Relaxed structures: SiGe

Shear strain was applied to SiGe between [1-100] and [0001]. The strain is the decrease of the right angle between them, in hundredths of a radian. Only the atoms relaxed in the strained cells.

SiGe (P3m1), relaxed in PBEsol (VASP):
{"group": "P3m1", "cell": {"a": 3.909, "c": 12.837}, "sites": [["Ge", "1a", 0, 0, 0.4075], ["Ge", "1a", 0, 0, 0.9085], ["Ge", "1b", "1/3", "2/3", 0.1567], ["Ge", "1c", "2/3", "1/3", 0.8409], ["Si", "1a", 0, 0, 0.0943], ["Si", "1a", 0, 0, 0.5945], ["Si", "1b", "1/3", "2/3", 0.3449], ["Si", "1c", "2/3", "1/3", 0.6528]]}

SiGe (P3m1), +0.75% shear strain between [1-100] and [0001], relaxed in PBEsol (VASP):
{"group": "Cm", "cell": {"a": 6.771, "b": 3.909, "c": 12.837, "beta": 90.43}, "sites": [["Ge", "2a", 0.0001, 0, 0.4075], ["Ge", "2a", 0.0001, 0, 0.9085], ["Ge", "2a", 0.167, 0.5, 0.1567], ["Ge", "2a", 0.3329, 0, 0.8409], ["Si", "2a", 0.1663, 0.5, 0.3449], ["Si", "2a", 0.3337, 0, 0.6528], ["Si", "2a", 0.4999, 0.5, 0.0943], ["Si", "2a", 0.5, 0.5, 0.5945]]}

SiGe (P3m1), +1.5% shear strain between [1-100] and [0001], relaxed in PBEsol (VASP):
{"group": "Cm", "cell": {"a": 6.772, "b": 3.909, "c": 12.837, "beta": 90.86}, "sites": [["Ge", "2a", 0.0002, 0, 0.4075], ["Ge", "2a", 0.0003, 0, 0.9085], ["Ge", "2a", 0.1673, 0.5, 0.1567], ["Ge", "2a", 0.3325, 0, 0.8409], ["Si", "2a", 0.1658, 0.5, 0.3449], ["Si", "2a", 0.3342, 0, 0.6528], ["Si", "2a", 0.4996, 0.5, 0.0943], ["Si", "2a", 0.5, 0.5, 0.5945]]}

SiGe (P3m1), +2.25% shear strain between [1-100] and [0001], relaxed in PBEsol (VASP):
{"group": "Cm", "cell": {"a": 6.772, "b": 3.909, "c": 12.838, "beta": 91.29}, "sites": [["Ge", "2a", 0.0003, 0, 0.4075], ["Ge", "2a", 0.0005, 0, 0.9085], ["Ge", "2a", 0.1676, 0.5, 0.1567], ["Ge", "2a", 0.3321, 0, 0.8408], ["Si", "2a", 0.1654, 0.5, 0.3449], ["Si", "2a", 0.3347, 0, 0.6528], ["Si", "2a", 0.4994, 0.5, 0.0943], ["Si", "2a", 0.5, 0.5, 0.5945]]}
